Relaxed structures: InGaAl2O6

Biaxial strain was applied to InGaAl2O6 in the (10-10) plane. Positive strain is tensile. The atoms and the rest of the lattice relaxed, so that the only stress is the imposed one.

InGaAl2O6 (R3), -1.2% biaxial strain in the (10-10) plane, relaxed in PBEsol (Quantum ESPRESSO):
10
Lattice="-0.0008 -4.459 -2.9064 2.472 -4.469 1.4692 -2.4712 -4.469 1.4678" pbc="T T T"
O -0.564 -7.863 -1.533
O 0.928 -5.497 -1.435
O -1.69 -5.503 -0.092
In -0.011 -11.612 0.036
Al -0.003 -8.747 0.013
Al 0.001 -4.669 0.017
Ga 0.006 -1.876 -0.008
O 1.599 -7.859 0.302
O -1.029 -7.861 1.295
O 0.763 -5.499 1.558

InGaAl2O6 (R3), -2.4% biaxial strain in the (10-10) plane, relaxed in PBEsol (Quantum ESPRESSO):
10
Lattice="-0.0014 -4.3992 -2.9265 2.4423 -4.4176 1.4923 -2.4408 -4.4176 1.4899" pbc="T T T"
O -0.554 -7.763 -1.533
O 0.914 -5.427 -1.441
O -1.671 -5.44 -0.087
Al -0.005 -8.638 0.022
Al 0.002 -4.619 0.032
Ga 0.012 -1.851 -0.015
In -0.023 -11.486 0.068
O 1.58 -7.758 0.327
O -1.012 -7.76 1.322
O 0.756 -5.431 1.584

InGaAl2O6 (R3), -3.6% biaxial strain in the (10-10) plane, relaxed in PBEsol (Quantum ESPRESSO):
10
Lattice="-0.002 -4.3397 -2.9495 2.4125 -4.3659 1.5155 -2.4105 -4.3659 1.5123" pbc="T T T"
O -0.543 -7.663 -1.536
O 0.899 -5.356 -1.449
O -1.652 -5.379 -0.083
Al -0.008 -8.528 0.029
Al 0.004 -4.568 0.046
Ga 0.019 -1.824 -0.023
In -0.036 -11.361 0.099
O 1.561 -7.657 0.35
O -0.992 -7.661 1.349
O 0.748 -5.361 1.61

InGaAl2O6 (R3), -3.6% biaxial strain in the (10-10) plane, other dimensions held, relaxed in PBEsol (Quantum ESPRESSO):
10
Lattice="0 -4.3573 -2.8886 2.4115 -4.3573 1.4443 -2.4115 -4.3573 1.4443" pbc="T T T"
O -0.532 -7.662 -1.536
O 0.898 -5.362 -1.435
O -1.65 -5.374 -0.108
In -0.02 -11.357 0.016
Al -0.003 -8.54 -0.01
Al 0.003 -4.565 0.009
Ga 0.009 -1.833 -0.016
O 1.551 -7.652 0.294
O -0.997 -7.655 1.252
O 0.741 -5.359 1.533
